Computed properties of Ti3Te4 (R-3m)

This crystal was built from Pt3Te4 (R-3m) by replacing Pt by Ti.

How was it computed?
r2SCAN+rVV10: meta-GGA DFT (our DFT code), gave the structure
HSE06: hybrid DFT (our DFT code), at the r2SCAN+rVV10 geometry
rVV10: plane-wave DFT (our DFT code), relaxed for itself
HSE12s: hybrid DFT (our DFT code), at the r2SCAN+rVV10 geometry

Computing times, on virtual CPUs of a shared Intel Xeon server
Method | k-points | One run
r2SCAN+rVV10 (our DFT code) | 11×11×11 | 2 min on 8 CPUs
r2SCAN+rVV10 (VASP) | 11×11×11 | not given
rVV10 (our DFT code) | 11×11×11 | 7.7 min on 2 CPUs
r2SCAN (our DFT code) | 11×11×11 | 1.9 min on 2 CPUs
HSE06 (our DFT code) | 9×9×9 | 15 min on 16 CPUs
HSE12s (our DFT code) | 9×9×9 | 17 min on 16 CPUs
One run is the wall time to compute the 7-atom cell from scratch, at fixed geometry with those k-points, plus any analysis of its bands, orbitals and charges, which differs between methods.

The cell's proportions changed by 35% as it relaxed. HSE06 tends to make a metal's bands too wide and its moments too large, so a GGA is often nearer to measurement. HSE12s tends to make a metal's bands too wide and its moments too large, so a GGA is often nearer to measurement. HSE12s is a refit of the screened hybrid HSE06, with more exact exchange of half the range. The density of states is a broadened average over interpolated bands, and can be 20% or more from the value at the Fermi level itself.

Where are the atoms?
data_Ti3Te4
_symmetry_space_group_name_H-M 'R-3m'
_symmetry_Int_Tables_number 166
_cell_length_a 3.711
_cell_length_b 3.711
_cell_length_c 45.433
_cell_angle_alpha 90
_cell_angle_beta 90
_cell_angle_gamma 120
loop_
_atom_site_label
_atom_site_fract_x
_atom_site_fract_y
_atom_site_fract_z
Te1 0 0 0.0591
Te2 0 0 0.2047
Ti1 0 0 0.3566
Ti2 0 0 0.5

What does the calculation predict?
Property | Method and value
Formation energy (eV/atom) | r2SCAN+rVV10 gives −0.536, rVV10 gives −0.378
Volume per atom (Å³) | r2SCAN+rVV10 gives 25.81, rVV10 gives 26.53
Density of states at E_F (states/eV per atom) | r2SCAN+rVV10 gives 0.81, HSE06 gives 0.56, rVV10 gives 0.91, HSE12s gives 0.57

It has no band gap in r2SCAN+rVV10, and the states at the Fermi level are mainly Ti d. It has none in HSE06 or HSE12s either.